Relaxed structures: ZrTiN

In ZrTiN, every Zr atom was replaced by Hf or W. Each began in the structure of ZrTiN, and the atoms and the lattice relaxed within its symmetry.

ZrTiN (Pmn21), relaxed in BLYP (SIESTA):
{"group": "Pmn2_1", "cell": {"a": 3.216, "b": 5.271, "c": 5.262}, "sites": [["N", "2a", 0, 0.7791, 0.9948], ["Ti", "2a", 0, 0.0494, 0.2963], ["Zr", "2a", 0, 0.4529, 0.7088]]}

HfTiN (Pmn21), relaxed in BLYP (SIESTA):
{"group": "Pmn2_1", "cell": {"a": 3.181, "b": 5.305, "c": 5.148}, "sites": [["Hf", "2a", 0, 0.4355, 0.7258], ["N", "2a", 0, 0.7711, 0.9956], ["Ti", "2a", 0, 0.0675, 0.2786]]}

WTiN (Pmn21), relaxed in r2SCAN (our DFT code):
{"group": "Pmn2_1", "cell": {"a": 2.926, "b": 5.233, "c": 4.702}, "sites": [["N", "2a", 0, 0.7559, 0.996], ["Ti", "2a", 0, 0.0895, 0.2433], ["W", "2a", 0, 0.4149, 0.7606]]}

WTiN (Pmn21), relaxed in BLYP (SIESTA):
{"group": "Pmn2_1", "cell": {"a": 2.99, "b": 5.33, "c": 4.765}, "sites": [["N", "2a", 0, 0.757, 0.9958], ["Ti", "2a", 0, 0.0906, 0.2425], ["W", "2a", 0, 0.4141, 0.7617]]}

WTiN (Pmn21), held on the lattice of ZrTiN, relaxed in r2SCAN (our DFT code):
{"group": "Pmn2_1", "cell": {"a": 3.167, "b": 5.196, "c": 5.178}, "sites": [["N", "2a", 0, 0.749, 0], ["Ti", "2a", 0, 0.0715, 0.2626], ["W", "2a", 0, 0.4362, 0.7374]]}

WTiN (Pmn21), held on the lattice of ZrTiN, relaxed in BLYP (SIESTA):
{"group": "Pmn2_1", "cell": {"a": 3.216, "b": 5.27, "c": 5.265}, "sites": [["N", "2a", 0, 0.7501, 0.9996], ["Ti", "2a", 0, 0.0723, 0.2618], ["W", "2a", 0, 0.4349, 0.7386]]}
